HfZr3TiN5 (I4mm)

The starting structure is that of ZrN (Fm-3m), with 1/5 of the Zr replaced by Ti and 1/5 of the Zr replaced by Hf in one ordered arrangement.

How was it computed?
We optimised the atoms and lattice with plane-wave r2SCAN in our DFT code, keeping the symmetry. For comparison we relaxed it with PBEsol (our DFT code), the machine-learned potential PET-OMat-S and the hybrid HSE06 (our DFT code).

Computing times, on virtual CPUs of a shared AMD EPYC server
Method | k-points | One run
r2SCAN (our DFT code) | 9×9×9 | 94 s on 1 CPU
r2SCAN (VASP) | 9×9×9 | not given
PBEsol (our DFT code) | 9×9×9 | 60 s on 1 CPU
MN15-L (VASP) | 9×9×9 | not given
r2SCAN+SOC (our DFT code) | 9×9×9 | 1.9 min on 2 CPUs
HSE06 (our DFT code) | 9×9×9 | 62 s on 12 CPUs
PET-OMat-S | n/a | under 1 s on 1 CPU
PBEsol+DMFT (w2dynamics) | 12×12×12 | not given
One run is the wall time to compute the 10-atom cell from scratch, at fixed geometry with those k-points, plus any analysis of its bands, orbitals and charges, which differs between methods. DMFT's k-points and times are for primitive cells, which can have fewer atoms, and one run covers its bands and all the iterations of its loop.

HSE06 tends to make a metal's bands too wide and its moments too large, so a GGA is often nearer to measurement. The density of states is a broadened average over interpolated bands, and can be 20% or more from the value at the Fermi level itself. The k-mesh alone can make changes of about 3% in the density of states, so its trend here is hardly resolved.

Where are the atoms?
The crystal is tetragonal (I4mm). Its primitive cell in fractional coordinates:
a, b, c = 3.197, 3.197, 11.51 Å; α, β, γ = 97.98°, 82.02°, 90°
N 0.0004 0.9996 0.9991
N 0.3965 0.6035 0.207
N 0.8003 0.1997 0.3994
N 0.2015 0.7985 0.5969
N 0.6012 0.3988 0.7975
Ti 0.2997 0.7003 0.4006
Zr 0.8964 0.1036 0.2073
Zr 0.7044 0.2956 0.5911
Zr 0.499 0.501 0.0019
Hf 0.1004 0.8996 0.7991

What is known of its stability?
At 0 K, PBEsol finds no imaginary vibration at the zone centre.

What does the calculation predict?
Formation energy (eV/atom): r2SCAN gives −1.900, PBEsol gives −1.886, PET-OMat-S gives −1.778, HSE06 gives −1.794
Bulk modulus (GPa): PBEsol gives 273, PET-OMat-S gives 241
Density of states within 0.4 eV of E_F (states/eV per atom): r2SCAN gives 0.36, PBEsol gives 0.36, HSE06 gives 0.30
Shear modulus (GPa): PBEsol gives 170, PET-OMat-S gives 133